Relaxed structures: CaCuSb

Films of CaCuSb with (11-20) faces were cut to different thicknesses. Each has the bulk's composition, and bare surfaces. The in-plane lattice was held at the bulk's, and all atoms relaxed.

CaCuSb (P63/mmc), relaxed in r2SCAN+SOC:
{"group": "P6_3/mmc", "cell": {"a": 4.432, "c": 8.236}, "sites": [["Ca", "2a", 0, 0, 0], ["Cu", "2c", "1/3", "2/3", 0.25], ["Sb", "2d", "1/3", "2/3", 0.75]]}

The (11-20) surface of CaCuSb (P63/mmc), 4.4 Å film, relaxed in r2SCAN:
12
Lattice="8.2378 0 0 0 7.6768 0 0 0 15.2017" pbc="T T F"
Sb 2.059 1.406 6.343
Sb 6.178 6.27 6.343
Cu 6.178 1.091 6.728
Cu 2.059 6.585 6.728
Ca 0 3.838 6.798
Ca 4.119 3.838 6.798
Ca 0 0 8.403
Ca 4.119 0 8.403
Cu 2.059 2.747 8.474
Cu 6.178 4.93 8.474
Sb 6.178 2.432 8.859
Sb 2.059 5.245 8.859

The (11-20) surface of CaCuSb (P63/mmc), 4.4 Å film, relaxed in PBEsol:
12
Lattice="8.0503 0 0 0 7.6261 0 0 0 15.2017" pbc="T T F"
Sb 2.013 1.367 6.332
Sb 6.038 6.26 6.332
Cu 6.038 1.122 6.732
Cu 2.013 6.504 6.732
Ca 0 3.813 6.79
Ca 4.025 3.813 6.79
Ca 0 0 8.412
Ca 4.025 0 8.412
Cu 2.013 2.691 8.47
Cu 6.038 4.935 8.47
Sb 6.038 2.446 8.869
Sb 2.013 5.18 8.869

The (11-20) surface of CaCuSb (P63/mmc), 4.4 Å film, relaxed in r2SCAN+SOC:
12
Lattice="8.2374 0 0 0 7.6755 0 0 0 15.2017" pbc="T T F"
Sb 2.059 1.406 6.343
Sb 6.178 6.27 6.343
Cu 6.178 1.092 6.727
Cu 2.059 6.583 6.727
Ca 0 3.838 6.798
Ca 4.119 3.838 6.798
Ca 0 0 8.403
Ca 4.119 0 8.403
Cu 2.059 2.745 8.475
Cu 6.178 4.93 8.475
Sb 6.178 2.432 8.859
Sb 2.059 5.244 8.859

The (11-20) surface of CaCuSb (P63/mmc), 6.6 Å film, relaxed in r2SCAN:
18
Lattice="8.2378 0 0 0 7.6768 0 0 0 17.4033" pbc="T T F"
Sb 2.059 1.498 6.297
Sb 6.178 6.179 6.297
Ca 0 3.838 6.65
Ca 4.119 3.838 6.65
Cu 6.178 0.924 6.81
Cu 2.059 6.752 6.81
Ca 0 0 8.702
Ca 4.119 0 8.702
Cu 2.059 2.431 8.702
Sb 6.178 2.613 8.702
Sb 2.059 5.064 8.702
Cu 6.178 5.246 8.702
Cu 6.178 0.924 10.594
Cu 2.059 6.752 10.594
Ca 0 3.838 10.754
Ca 4.119 3.838 10.754
Sb 2.059 1.498 11.106
Sb 6.178 6.179 11.106

The (11-20) surface of CaCuSb (P63/mmc), 6.6 Å film, relaxed in PBEsol:
18
Lattice="8.0503 0 0 0 7.6261 0 0 0 17.4033" pbc="T T F"
Sb 2.013 1.46 6.307
Sb 6.038 6.166 6.307
Ca 0 3.813 6.646
Ca 4.025 3.813 6.646
Cu 6.038 0.96 6.804
Cu 2.013 6.666 6.804
Ca 0 0 8.702
Ca 4.025 0 8.702
Cu 2.013 2.401 8.702
Sb 6.038 2.622 8.702
Sb 2.013 5.004 8.702
Cu 6.038 5.225 8.702
Cu 6.038 0.96 10.6
Cu 2.013 6.666 10.6
Ca 0 3.813 10.757
Ca 4.025 3.813 10.757
Sb 2.013 1.46 11.096
Sb 6.038 6.166 11.096

The (11-20) surface of CaCuSb (P63/mmc), 6.6 Å film, relaxed in r2SCAN+SOC:
18
Lattice="8.2374 0 0 0 7.6755 0 0 0 17.4033" pbc="T T F"
Sb 2.059 1.498 6.297
Sb 6.178 6.178 6.297
Ca 0 3.838 6.65
Ca 4.119 3.838 6.65
Cu 6.178 0.925 6.809
Cu 2.059 6.75 6.809
Ca 0 0 8.702
Ca 4.119 0 8.702
Cu 2.059 2.43 8.702
Sb 6.178 2.613 8.702
Sb 2.059 5.063 8.702
Cu 6.178 5.246 8.702
Cu 6.178 0.925 10.594
Cu 2.059 6.75 10.594
Ca 0 3.838 10.754
Ca 4.119 3.838 10.754
Sb 2.059 1.498 11.106
Sb 6.178 6.178 11.106

The (11-20) surface of CaCuSb (P63/mmc), 8.8 Å film, relaxed in r2SCAN:
24
Lattice="8.2378 0 0 0 7.6768 0 0 0 19.605" pbc="T T F"
Sb 2.059 1.461 6.346
Sb 6.178 6.215 6.346
Ca 0 3.838 6.675
Ca 4.119 3.838 6.675
Cu 6.178 0.985 6.757
Cu 2.059 6.692 6.757
Ca 0 0 8.632
Ca 4.119 0 8.632
Cu 2.059 2.521 8.685
Sb 6.178 2.579 8.7
Sb 2.059 5.098 8.7
Cu 6.178 5.156 8.685
Sb 2.059 1.259 10.905
Cu 6.178 1.317 10.92
Cu 2.059 6.36 10.92
Sb 6.178 6.418 10.905
Ca 0 3.838 10.973
Ca 4.119 3.838 10.973
Cu 2.059 2.853 12.848
Cu 6.178 4.824 12.848
Ca 0 0 12.93
Ca 4.119 0 12.93
Sb 6.178 2.377 13.259
Sb 2.059 5.3 13.259

The (11-20) surface of CaCuSb (P63/mmc), 8.8 Å film, relaxed in PBEsol:
24
Lattice="8.0503 0 0 0 7.6261 0 0 0 19.605" pbc="T T F"
Sb 2.013 1.429 6.357
Sb 6.038 6.197 6.357
Ca 0 3.813 6.685
Ca 4.025 3.813 6.685
Cu 6.038 1.012 6.761
Cu 2.013 6.614 6.761
Ca 0 0 8.641
Ca 4.025 0 8.641
Cu 2.013 2.495 8.685
Sb 6.038 2.575 8.715
Sb 2.013 5.051 8.715
Cu 6.038 5.131 8.685
Sb 2.013 1.238 10.89
Cu 6.038 1.318 10.92
Cu 2.013 6.308 10.92
Sb 6.038 6.388 10.89
Ca 0 3.813 10.964
Ca 4.025 3.813 10.964
Cu 2.013 2.801 12.844
Cu 6.038 4.825 12.844
Ca 0 0 12.92
Ca 4.025 0 12.92
Sb 6.038 2.384 13.248
Sb 2.013 5.242 13.248

The (11-20) surface of CaCuSb (P63/mmc), 8.8 Å film, relaxed in r2SCAN+SOC:
24
Lattice="8.2374 0 0 0 7.6755 0 0 0 19.605" pbc="T T F"
Sb 2.059 1.461 6.346
Sb 6.178 6.214 6.346
Ca 0 3.838 6.676
Ca 4.119 3.838 6.676
Cu 6.178 0.986 6.757
Cu 2.059 6.69 6.757
Ca 0 0 8.632
Ca 4.119 0 8.632
Cu 2.059 2.52 8.685
Sb 6.178 2.579 8.7
Sb 2.059 5.096 8.7
Cu 6.178 5.155 8.685
Sb 2.059 1.258 10.905
Cu 6.178 1.317 10.92
Cu 2.059 6.358 10.92
Sb 6.178 6.417 10.905
Ca 0 3.838 10.973
Ca 4.119 3.838 10.973
Cu 2.059 2.852 12.848
Cu 6.178 4.823 12.848
Ca 0 0 12.929
Ca 4.119 0 12.929
Sb 6.178 2.377 13.259
Sb 2.059 5.299 13.259
